Relaxed structures: TiMoN2

Biaxial strain was applied to TiMoN2 in the (001) plane. Positive strain is tensile. Indices refer to the conventional cell of the ordered crystal (Imm2). On the tetragonal axes of the simpler crystal in which Ti and Mo aren't told apart, (001) is of the type {001}. The atoms and the rest of the lattice relaxed, so that the only stress is the imposed one.

TiMoN2 (Imm2), relaxed in PBEsol (Quantum ESPRESSO):
{"group": "Imm2", "cell": {"a": 2.784, "b": 2.786, "c": 9.884}, "sites": [["Mo", "2b", 0, 0.5, 0.2475], ["N", "2a", 0, 0, 0.0821], ["N", "2b", 0, 0.5, 0.8345], ["Ti", "2a", 0, 0, 0.5012]]}

TiMoN2 (Imm2), relaxed in PBE (VASP):
{"group": "Imm2", "cell": {"a": 2.812, "b": 2.815, "c": 9.99}, "sites": [["Mo", "2b", 0, 0.5, 0.2475], ["N", "2a", 0, 0, 0.082], ["N", "2b", 0, 0.5, 0.8344], ["Ti", "2a", 0, 0, 0.5012]]}

TiMoN2 (Imm2), relaxed in r2SCAN+rVV10 (VASP):
{"group": "Imm2", "cell": {"a": 2.797, "b": 2.806, "c": 9.946}, "sites": [["Mo", "2a", 0, 0, 0.2477], ["N", "2a", 0, 0, 0.8346], ["N", "2b", 0, 0.5, 0.0818], ["Ti", "2b", 0, 0.5, 0.5012]]}

TiMoN2 (Imm2), -0.8% biaxial strain in the (001) plane, relaxed in r2SCAN (VASP):
{"group": "Imm2", "cell": {"a": 2.779, "b": 2.789, "c": 10.006}, "sites": [["Mo", "2a", 0, 0, 0.2477], ["N", "2a", 0, 0, 0.8349], ["N", "2b", 0, 0.5, 0.0816], ["Ti", "2b", 0, 0.5, 0.5011]]}

TiMoN2 (Imm2), -0.8% biaxial strain in the (001) plane, relaxed in PBEsol (Quantum ESPRESSO):
{"group": "Imm2", "cell": {"a": 2.761, "b": 2.764, "c": 9.923}, "sites": [["Mo", "2b", 0, 0.5, 0.2475], ["N", "2a", 0, 0, 0.082], ["N", "2b", 0, 0.5, 0.8347], ["Ti", "2a", 0, 0, 0.5011]]}

TiMoN2 (Imm2), -0.8% biaxial strain in the (001) plane, relaxed in PBE (VASP):
{"group": "Imm2", "cell": {"a": 2.789, "b": 2.793, "c": 10.029}, "sites": [["Mo", "2a", 0, 0, 0.2475], ["N", "2a", 0, 0, 0.8346], ["N", "2b", 0, 0.5, 0.082], ["Ti", "2b", 0, 0.5, 0.5012]]}

TiMoN2 (Imm2), -0.8% biaxial strain in the (001) plane, relaxed in r2SCAN+rVV10 (VASP):
{"group": "Imm2", "cell": {"a": 2.775, "b": 2.784, "c": 9.984}, "sites": [["Mo", "2a", 0, 0, 0.2477], ["N", "2a", 0, 0, 0.8348], ["N", "2b", 0, 0.5, 0.0817], ["Ti", "2b", 0, 0.5, 0.5011]]}

TiMoN2 (Imm2), -1.6% biaxial strain in the (001) plane, relaxed in r2SCAN (VASP):
{"group": "Imm2", "cell": {"a": 2.757, "b": 2.766, "c": 10.044}, "sites": [["Mo", "2b", 0, 0.5, 0.2476], ["N", "2a", 0, 0, 0.0815], ["N", "2b", 0, 0.5, 0.8352], ["Ti", "2a", 0, 0, 0.501]]}

TiMoN2 (Imm2), -1.6% biaxial strain in the (001) plane, relaxed in PBEsol (Quantum ESPRESSO):
{"group": "Imm2", "cell": {"a": 2.739, "b": 2.741, "c": 9.963}, "sites": [["Mo", "2b", 0, 0.5, 0.2474], ["N", "2a", 0, 0, 0.082], ["N", "2b", 0, 0.5, 0.835], ["Ti", "2a", 0, 0, 0.5009]]}

TiMoN2 (Imm2), -1.6% biaxial strain in the (001) plane, relaxed in PBE (VASP):
{"group": "Imm2", "cell": {"a": 2.767, "b": 2.77, "c": 10.067}, "sites": [["Mo", "2a", 0, 0, 0.2474], ["N", "2a", 0, 0, 0.8349], ["N", "2b", 0, 0.5, 0.0819], ["Ti", "2b", 0, 0.5, 0.501]]}

TiMoN2 (Imm2), -1.6% biaxial strain in the (001) plane, relaxed in r2SCAN+rVV10 (VASP):
{"group": "Imm2", "cell": {"a": 2.753, "b": 2.761, "c": 10.023}, "sites": [["Mo", "2a", 0, 0, 0.2476], ["N", "2a", 0, 0, 0.8351], ["N", "2b", 0, 0.5, 0.0816], ["Ti", "2b", 0, 0.5, 0.5009]]}

TiMoN2 (Imm2), -2.4% biaxial strain in the (001) plane, relaxed in r2SCAN (VASP):
{"group": "Imm2", "cell": {"a": 2.734, "b": 2.744, "c": 10.084}, "sites": [["Mo", "2a", 0, 0, 0.2475], ["N", "2a", 0, 0, 0.8355], ["N", "2b", 0, 0.5, 0.0814], ["Ti", "2b", 0, 0.5, 0.5008]]}

TiMoN2 (Imm2), -2.4% biaxial strain in the (001) plane, relaxed in PBEsol (Quantum ESPRESSO):
{"group": "Imm2", "cell": {"a": 2.717, "b": 2.719, "c": 10.003}, "sites": [["Mo", "2a", 0, 0, 0.2472], ["N", "2a", 0, 0, 0.8353], ["N", "2b", 0, 0.5, 0.082], ["Ti", "2b", 0, 0.5, 0.5007]]}

TiMoN2 (Imm2), -2.4% biaxial strain in the (001) plane, relaxed in PBE (VASP):
{"group": "Imm2", "cell": {"a": 2.744, "b": 2.748, "c": 10.107}, "sites": [["Mo", "2b", 0, 0.5, 0.2473], ["N", "2a", 0, 0, 0.0819], ["N", "2b", 0, 0.5, 0.8352], ["Ti", "2a", 0, 0, 0.5009]]}

TiMoN2 (Imm2), -2.4% biaxial strain in the (001) plane, relaxed in r2SCAN+rVV10 (VASP):
{"group": "Imm2", "cell": {"a": 2.73, "b": 2.739, "c": 10.063}, "sites": [["Mo", "2b", 0, 0.5, 0.2475], ["N", "2a", 0, 0, 0.0816], ["N", "2b", 0, 0.5, 0.8354], ["Ti", "2a", 0, 0, 0.5008]]}

TiMoN2 (Imm2), -2.4% biaxial strain in the (001) plane, other dimensions held, relaxed in r2SCAN (VASP):
{"group": "Imm2", "cell": {"a": 2.734, "b": 2.744, "c": 9.969}, "sites": [["Mo", "2b", 0, 0.5, 0.2476], ["N", "2a", 0, 0, 0.0813], ["N", "2b", 0, 0.5, 0.8356], ["Ti", "2a", 0, 0, 0.5008]]}

TiMoN2 (Imm2), -2.4% biaxial strain in the (001) plane, other dimensions held, relaxed in PBEsol (Quantum ESPRESSO):
{"group": "Imm2", "cell": {"a": 2.717, "b": 2.719, "c": 9.884}, "sites": [["Mo", "2a", 0, 0, 0.2474], ["N", "2a", 0, 0, 0.8354], ["N", "2b", 0, 0.5, 0.0818], ["Ti", "2b", 0, 0.5, 0.5007]]}

TiMoN2 (Imm2), -2.4% biaxial strain in the (001) plane, other dimensions held, relaxed in PBE (VASP):
{"group": "Imm2", "cell": {"a": 2.744, "b": 2.748, "c": 9.99}, "sites": [["Mo", "2a", 0, 0, 0.2474], ["N", "2a", 0, 0, 0.8353], ["N", "2b", 0, 0.5, 0.0817], ["Ti", "2b", 0, 0.5, 0.5008]]}

TiMoN2 (Imm2), -2.4% biaxial strain in the (001) plane, other dimensions held, relaxed in r2SCAN+rVV10 (VASP):
{"group": "Imm2", "cell": {"a": 2.73, "b": 2.739, "c": 9.947}, "sites": [["Mo", "2b", 0, 0.5, 0.2475], ["N", "2a", 0, 0, 0.0815], ["N", "2b", 0, 0.5, 0.8355], ["Ti", "2a", 0, 0, 0.5008]]}
